Relaxed structures: Ca2Rh4InGa3

One point defect at a time was put into Ca2Rh4InGa3: Ga vacancy (5-fold site); Rh-on-Ga antisite (5-fold site); In-on-Rh antisite (site 1 of 3). The perfect cell has 30 atoms. Its lattice was held, and the atoms relaxed.

Ca2Rh4InGa3 (P-4m2), relaxed in r2SCAN:
{"group": "P-4m2", "cell": {"a": 4.338, "c": 10.014}, "sites": [["Ca", "2g", 0, 0.5, 0.2304], ["Ga", "1d", 0, 0, 0.5], ["Ga", "2g", 0, 0.5, 0.8833], ["In", "1c", 0.5, 0.5, 0.5], ["Rh", "1a", 0, 0, 0], ["Rh", "1b", 0.5, 0.5, 0], ["Rh", "2g", 0, 0.5, 0.6394]]}

Ca2Rh4InGa3 (P-4m2), relaxed in PBEsol:
{"group": "P-4m2", "cell": {"a": 4.301, "c": 10.03}, "sites": [["Ca", "2g", 0, 0.5, 0.2307], ["Ga", "1d", 0, 0, 0.5], ["Ga", "2g", 0, 0.5, 0.8822], ["In", "1c", 0.5, 0.5, 0.5], ["Rh", "1a", 0, 0, 0], ["Rh", "1b", 0.5, 0.5, 0], ["Rh", "2g", 0, 0.5, 0.6402]]}

Ca2Rh4InGa3 (P-4m2), relaxed in r2SCAN+SOC:
{"group": "P-4m2", "cell": {"a": 4.338, "c": 10.015}, "sites": [["Ca", "2g", 0, 0.5, 0.2304], ["Ga", "1d", 0, 0, 0.5], ["Ga", "2g", 0, 0.5, 0.8833], ["In", "1c", 0.5, 0.5, 0.5], ["Rh", "1a", 0, 0, 0], ["Rh", "1b", 0.5, 0.5, 0], ["Rh", "2g", 0, 0.5, 0.6393]]}

A neutral Ga vacancy (5-fold site) in Ca2Rh4InGa3 (P-4m2), 30-atom cell, relaxed in r2SCAN:
29
Lattice="4.3377 -4.3377 0 4.3377 8.6754 0 0 0 10.0141" pbc="T T T"
Ga 2.122 -0.038 1.124
Ga 6.507 4.338 1.07
Ga 2.216 4.376 1.124
Ca 4.28 -2.202 2.193
Ca 4.396 2.202 2.193
Ca 4.338 6.507 2.228
Rh 2.151 -0.163 3.657
Rh 6.524 0.163 3.657
Rh 6.507 4.338 3.685
Ga 4.319 -4.123 4.882
Ga 4.338 0 4.878
In 2.169 2.169 4.936
Ga 4.356 4.123 4.882
In 7.014 2.198 5.363
In 6 6.477 5.363
Rh 4.185 -2.07 6.29
Rh 4.491 2.07 6.29
Ca 2.152 0.09 7.68
Ca 2.185 4.248 7.68
Ca 6.507 4.338 7.71
Rh 4.338 6.507 7.738
Ga 4.286 -2.21 8.816
Ga 4.389 2.21 8.816
Rh 6.676 2.16 9.812
Rh 4.331 4.515 9.799
Rh 6.337 6.516 9.812
Rh 4.344 8.498 9.799
Rh 4.338 0 9.97
Rh 2.169 2.169 9.977

A neutral Ga vacancy (5-fold site) in Ca2Rh4InGa3 (P-4m2), 30-atom cell, relaxed in PBEsol:
29
Lattice="4.3008 -4.3008 0 4.3008 8.6017 0 0 0 10.0301" pbc="T T T"
Ga 2.103 -0.039 1.138
Ga 2.198 4.34 1.138
Ga 6.451 4.301 1.079
Ca 4.251 -2.179 2.194
Ca 4.351 2.179 2.194
Ca 4.301 6.451 2.238
Rh 2.122 -0.177 3.656
Rh 6.48 0.177 3.656
Rh 6.451 4.301 3.678
Ga 4.276 -4.074 4.896
Ga 4.301 0 4.869
In 2.15 2.15 4.937
Ga 4.326 4.074 4.896
In 6.961 2.182 5.386
In 5.941 6.419 5.386
Rh 4.15 -2.038 6.313
Rh 4.452 2.038 6.313
Ca 2.138 0.096 7.685
Ca 2.162 4.205 7.685
Ca 6.451 4.301 7.719
Rh 4.301 6.451 7.786
Ga 4.245 -2.195 8.823
Ga 4.357 2.195 8.823
Rh 6.634 2.14 9.815
Rh 4.294 4.486 9.806
Rh 6.269 6.462 9.815
Rh 4.308 8.417 9.806
Rh 4.301 0 9.983
Rh 2.15 2.15 9.987

A neutral Ga vacancy (5-fold site) in Ca2Rh4InGa3 (P-4m2), 30-atom cell, relaxed in r2SCAN+SOC:
29
Lattice="4.3377 -4.3377 0 4.3377 8.6755 0 0 0 10.015" pbc="T T T"
Ga 2.123 -0.038 1.124
Ga 6.507 4.338 1.072
Ga 2.215 4.376 1.124
Ca 4.28 -2.204 2.192
Ca 4.395 2.204 2.192
Ca 4.338 6.507 2.23
Rh 2.15 -0.164 3.656
Rh 6.525 0.164 3.656
Rh 6.507 4.338 3.688
Ga 4.32 -4.124 4.884
Ga 4.338 0 4.876
In 2.169 2.169 4.934
Ga 4.355 4.124 4.884
In 7.013 2.198 5.365
In 6 6.478 5.365
Rh 4.186 -2.069 6.29
Rh 4.49 2.069 6.29
Ca 2.153 0.091 7.681
Ca 2.185 4.247 7.681
Ca 6.507 4.338 7.71
Rh 4.338 6.507 7.738
Ga 4.285 -2.212 8.817
Ga 4.39 2.212 8.817
Rh 6.676 2.16 9.813
Rh 4.331 4.516 9.801
Rh 6.337 6.515 9.813
Rh 4.344 8.497 9.801
Rh 4.338 0 9.969
Rh 2.169 2.169 9.976

A neutral Rh-on-Ga antisite (5-fold site) in Ca2Rh4InGa3 (P-4m2), 30-atom cell, relaxed in r2SCAN:
30
Lattice="4.3377 -4.3377 0 4.3377 8.6754 0 0 0 10.0141" pbc="T T T"
Rh 6.61 2.18 0.024
Rh 4.349 4.437 0.027
Rh 6.404 6.495 0.024
Rh 4.326 8.576 0.027
Ga 2.169 -0.001 1.166
Ga 2.169 4.339 1.166
Ga 6.507 4.338 1.213
Ca 4.364 -2.152 2.296
Ca 4.311 2.152 2.296
Ca 4.338 6.507 2.387
Rh 2.195 0.008 3.604
Rh 6.48 -0.008 3.604
Rh 6.507 4.338 3.633
Ga 4.358 -4.286 4.982
In 2.28 -2.161 5.007
Ga 4.338 0 5.032
In 2.169 2.169 5.004
In 6.395 2.161 5.007
Ga 4.317 4.286 4.982
Rh 4.338 6.507 6.176
Rh 4.395 -2.134 6.489
Rh 4.28 2.134 6.489
Ca 2.125 -0.04 7.734
Ca 6.507 4.338 7.714
Ca 2.213 4.378 7.734
Rh 4.338 6.507 8.501
Ga 4.28 -2.223 8.935
Ga 4.396 2.223 8.935
Rh 4.338 0 10.008
Rh 2.169 2.169 10.002

A neutral Rh-on-Ga antisite (5-fold site) in Ca2Rh4InGa3 (P-4m2), 30-atom cell, relaxed in PBEsol:
30
Lattice="4.3008 -4.3008 0 4.3008 8.6017 0 0 0 10.0301" pbc="T T T"
Rh 6.563 2.162 0.02
Rh 4.313 4.409 0.022
Rh 6.34 6.439 0.02
Rh 4.289 8.493 0.022
Ga 2.152 0.001 1.176
Ga 6.45 -0.001 1.176
Ga 6.451 4.301 1.229
Ca 4.327 -2.132 2.301
Ca 4.275 2.132 2.301
Ca 4.301 6.451 2.396
Rh 2.177 0.006 3.601
Rh 6.425 -0.006 3.601
Rh 6.451 4.301 3.639
Ga 4.324 -4.247 4.992
In 2.265 -2.141 5.02
Ga 4.301 0 5.039
In 6.337 2.141 5.02
In 2.15 2.15 5.007
Ga 4.278 4.247 4.992
Rh 4.301 6.451 6.194
Rh 4.364 -2.113 6.51
Rh 4.238 2.113 6.51
Ca 2.11 -0.038 7.742
Ca 2.191 4.339 7.742
Ca 6.451 4.301 7.72
Rh 4.301 6.451 8.514
Ga 4.239 -2.209 8.942
Ga 4.363 2.209 8.942
Rh 4.301 0 10.018
Rh 2.15 2.15 10.013

A neutral Rh-on-Ga antisite (5-fold site) in Ca2Rh4InGa3 (P-4m2), 30-atom cell, relaxed in r2SCAN+SOC:
30
Lattice="4.3377 -4.3377 0 4.3377 8.6755 0 0 0 10.015" pbc="T T T"
Rh 6.61 2.18 0.024
Rh 4.349 4.438 0.027
Rh 6.403 6.495 0.024
Rh 4.327 8.575 0.027
Ga 2.169 -0.001 1.166
Ga 6.506 0.002 1.166
Ga 6.507 4.338 1.213
Ca 4.364 -2.152 2.297
Ca 4.311 2.152 2.297
Ca 4.338 6.507 2.388
Rh 2.194 0.01 3.605
Rh 6.481 -0.01 3.605
Rh 6.507 4.338 3.634
Ga 4.357 -4.285 4.983
In 2.28 -2.16 5.006
Ga 4.338 0 5.031
In 2.169 2.169 5.008
In 6.396 2.16 5.006
Ga 4.318 4.285 4.983
Rh 4.338 6.507 6.175
Rh 4.393 -2.133 6.49
Rh 4.282 2.133 6.49
Ca 2.124 -0.041 7.735
Ca 6.507 4.338 7.714
Ca 2.214 4.378 7.735
Rh 4.338 6.507 8.499
Ga 4.28 -2.224 8.936
Ga 4.396 2.224 8.936
Rh 4.338 0 10.007
Rh 2.169 2.169 10.004

A neutral In-on-Rh antisite (site 1 of 3) in Ca2Rh4InGa3 (P-4m2), 30-atom cell, relaxed in r2SCAN:
{"group": "C222", "cell": {"a": 6.134, "b": 18.403, "c": 10.014}, "sites": [["Ca", "4k", 0.25, 0.25, 0.232], ["Ca", "8l", 0.2487, 0.4113, 0.7542], ["Ga", "2d", 0, 0, 0.5], ["Ga", "4h", 0, 0.3313, 0.5], ["Ga", "4k", 0.25, 0.25, 0.8902], ["Ga", "8l", 0.2268, 0.4126, 0.1336], ["In", "2a", 0, 0, 0], ["In", "2c", 0, 0.5, 0.5], ["In", "4h", 0, 0.1725, 0.5], ["Rh", "2b", 0, 0.5, 0], ["Rh", "4g", 0, 0.1597, 0], ["Rh", "4g", 0, 0.334, 0], ["Rh", "4k", 0.25, 0.25, 0.6482], ["Rh", "8l", 0.2455, 0.0847, 0.37]]}

A neutral In-on-Rh antisite (site 1 of 3) in Ca2Rh4InGa3 (P-4m2), 30-atom cell, relaxed in PBEsol:
{"group": "C222", "cell": {"a": 6.082, "b": 18.247, "c": 10.03}, "sites": [["Ca", "4k", 0.25, 0.25, 0.232], ["Ca", "8l", 0.2496, 0.4114, 0.7534], ["Ga", "2d", 0, 0, 0.5], ["Ga", "4h", 0, 0.3312, 0.5], ["Ga", "4k", 0.25, 0.25, 0.89], ["Ga", "8l", 0.2265, 0.4128, 0.1346], ["In", "2a", 0, 0, 0], ["In", "2c", 0, 0.5, 0.5], ["In", "4h", 0, 0.1728, 0.5], ["Rh", "2b", 0, 0.5, 0], ["Rh", "4g", 0, 0.1593, 0], ["Rh", "4g", 0, 0.3343, 0], ["Rh", "4k", 0.25, 0.25, 0.6496], ["Rh", "8l", 0.2452, 0.0848, 0.3694]]}

A neutral In-on-Rh antisite (site 1 of 3) in Ca2Rh4InGa3 (P-4m2), 30-atom cell, relaxed in r2SCAN+SOC:
{"group": "C222", "cell": {"a": 6.134, "b": 18.403, "c": 10.015}, "sites": [["Ca", "4k", 0.25, 0.25, 0.232], ["Ca", "8l", 0.2487, 0.4113, 0.7541], ["Ga", "2d", 0, 0, 0.5], ["Ga", "4h", 0, 0.3312, 0.5], ["Ga", "4k", 0.25, 0.25, 0.8902], ["Ga", "8l", 0.2268, 0.4126, 0.1337], ["In", "2a", 0, 0, 0], ["In", "2c", 0, 0.5, 0.5], ["In", "4h", 0, 0.1725, 0.5], ["Rh", "2b", 0, 0.5, 0], ["Rh", "4g", 0, 0.1597, 0], ["Rh", "4g", 0, 0.334, 0], ["Rh", "4k", 0.25, 0.25, 0.6482], ["Rh", "8l", 0.2455, 0.0847, 0.37]]}
